Relaxed structures: Ti2N

Biaxial strain was applied to Ti2N in the (001) plane. Positive strain is tensile. The atoms and the rest of the lattice relaxed, so that the only stress is the imposed one.

Ti2N (I41/amd), -0.75% biaxial strain in the (001) plane, relaxed in PBEsol (VASP):
{"group": "I4_1/amd", "origin": 2, "cell": {"a": 4.077, "c": 8.813}, "sites": [["N", "4a", 0, 0.25, 0.875], ["Ti", "8e", 0, 0.25, 0.1061]]}

Ti2N (I41/amd), +0.75% biaxial strain in the (001) plane, relaxed in PBEsol (VASP):
{"group": "I4_1/amd", "origin": 2, "cell": {"a": 4.139, "c": 8.737}, "sites": [["N", "4a", 0, 0.25, 0.875], ["Ti", "8e", 0, 0.25, 0.1068]]}

Ti2N (I41/amd), +1.5% biaxial strain in the (001) plane, other dimensions held, relaxed in PBEsol (VASP):
{"group": "I4_1/amd", "origin": 2, "cell": {"a": 4.17, "c": 8.775}, "sites": [["N", "4a", 0, 0.25, 0.875], ["Ti", "8e", 0, 0.25, 0.1062]]}
